Relaxed structures: BaAgAlF6

Hydrostatic pressure was applied to BaAgAlF6. The atoms and the lattice relaxed at each pressure.

BaAgAlF6 (P312), unstable to distortion according to a learned potential, relaxed in PBEsol (GPAW):
{"group": "P312", "cell": {"a": 5.715, "c": 5.163}, "sites": [["Ag", "1c", "1/3", "2/3", 0], ["Al", "1a", 0, 0, 0], ["Ba", "1f", "2/3", "1/3", 0.5], ["F", "6l", 0.2645, 0.005, 0.7951]]}

BaAgAlF6 (P312), at 1.5 GPa, relaxed in r2SCAN (VASP):
{"group": "P312", "cell": {"a": 5.713, "c": 5.013}, "sites": [["Ag", "1c", "1/3", "2/3", 0], ["Al", "1a", 0, 0, 0], ["Ba", "1f", "2/3", "1/3", 0.5], ["F", "6l", 0.2607, 0.0027, 0.7924]]}

BaAgAlF6 (P312), at 1.5 GPa, relaxed in PBEsol (GPAW):
{"group": "P312", "cell": {"a": 5.695, "c": 5.064}, "sites": [["Ag", "1c", "1/3", "2/3", 0], ["Al", "1a", 0, 0, 0], ["Ba", "1f", "2/3", "1/3", 0.5], ["F", "6l", 0.2637, 0.0032, 0.7919]]}

BaAgAlF6 (P312), at 3 GPa, relaxed in r2SCAN (VASP):
{"group": "P312", "cell": {"a": 5.701, "c": 4.909}, "sites": [["Ag", "1c", "1/3", "2/3", 0], ["Al", "1a", 0, 0, 0], ["Ba", "1f", "2/3", "1/3", 0.5], ["F", "6l", 0.2597, 0.0008, 0.789]]}

BaAgAlF6 (P312), at 3 GPa, relaxed in PBEsol (GPAW):
{"group": "P312", "cell": {"a": 5.679, "c": 4.969}, "sites": [["Ag", "1c", "1/3", "2/3", 0], ["Al", "1a", 0, 0, 0], ["Ba", "1f", "2/3", "1/3", 0.5], ["F", "6l", 0.2628, 0.0013, 0.7889]]}

BaAgAlF6 (P312), at 6 GPa, relaxed in r2SCAN (VASP) (doubtful: two programs disagree under PBEsol):
{"group": "P312", "cell": {"a": 5.69, "c": 4.705}, "sites": [["Ag", "1c", "1/3", "2/3", 0], ["Al", "1a", 0, 0, 0], ["Ba", "1f", "2/3", "1/3", 0.5], ["F", "6l", 0.0032, 0.2605, 0.7821]]}

BaAgAlF6 (P312), at 6 GPa, relaxed in PBEsol (GPAW) (doubtful: two programs disagree under PBEsol):
{"group": "P312", "cell": {"a": 5.664, "c": 4.775}, "sites": [["Ag", "1c", "1/3", "2/3", 0], ["Al", "1a", 0, 0, 0], ["Ba", "1f", "2/3", "1/3", 0.5], ["F", "6l", 0.003, 0.2631, 0.7822]]}
